Crystal record: CdZrN2 (P3m1)

This crystal was built from ZnZrN2 (P3m1) by replacing Zn by Cd.

Method
Structure relaxed by r2SCAN in our DFT code. Also run on that structure: RPA@r2SCAN (VASP). Relaxed separately: the hybrid HSE06 (our DFT code) and PBEsol (our DFT code).

Computing times, on virtual CPUs of a shared AMD EPYC server
Method | k-points | One run
r2SCAN (our DFT code) | 13×13×7 | 58 s on 1 CPU
r2SCAN (GPAW) | 13×13×7 | not given
PBEsol (our DFT code) | 13×13×7 | 32 s on 1 CPU
rSCAN (Quantum ESPRESSO) | 13×13×7 | not given
DD-RSH-CAM (our DFT code) | 7×7×4 | 66 s on 1 CPU
HSE06 (our DFT code) | 12×12×7 | 59 s on 4 CPUs
RPA@r2SCAN (VASP) | n/a | not given
One run is the wall time to compute the 4-atom cell from scratch, at fixed geometry with those k-points, plus any analysis of its bands, orbitals and charges, which differs between methods. One run of DD-RSH-CAM (our DFT code) leaves out the run for its permittivity. The RPA's time for a cell covers about twenty starts of its program, on the primitive cell and several k-meshes, which count as one run.

The RPA's numerical error is about 5 meV per atom in a crystal with a clear gap and 15 in one without, or at times three times that, so it doesn't resolve smaller differences.

Structure
Trigonal, P3m1 (No. 156), with a = 3.347 Å, c = 5.731 Å
N 1a (0, 0, 0.614), 1c (2/3, 1/3, 0.222)
Cd 1a (0, 0, 0.988)
Zr 1b (1/3, 2/3, 0.447)

Zr has 6 N at 2.16 to 2.32 Å; Cd has 4 N at 2.15 to 2.35 Å.

Stability
At 0 K, PBEsol finds no imaginary vibration at the zone centre.

Properties
Property | Method and value
Band gap (eV) | r2SCAN gives 1.66, HSE06 gives 2.41, PBEsol gives 1.34
Formation energy (eV/atom) | r2SCAN gives −0.926, HSE06 gives −0.798, PBEsol gives −0.817, RPA@r2SCAN gives −0.823
Volume per atom (Å³) | r2SCAN gives 13.90, HSE06 gives 13.77, PBEsol gives 13.62
Bulk modulus (GPa) | r2SCAN gives 175, HSE06 gives 178, PBEsol gives 176
Harmonic-mean electron mass (m_e) | r2SCAN gives 0.276, HSE06 gives 0.293, PBEsol gives 0.257
Harmonic-mean hole mass (m_e) | r2SCAN gives 0.45, HSE06 gives 0.45, PBEsol gives 0.42
Shear modulus (GPa) | r2SCAN gives 60, HSE06 gives 66, PBEsol gives 58

In r2SCAN the gap is direct; the valence edge is mainly N p; the conduction edge is mainly Cd s and N s.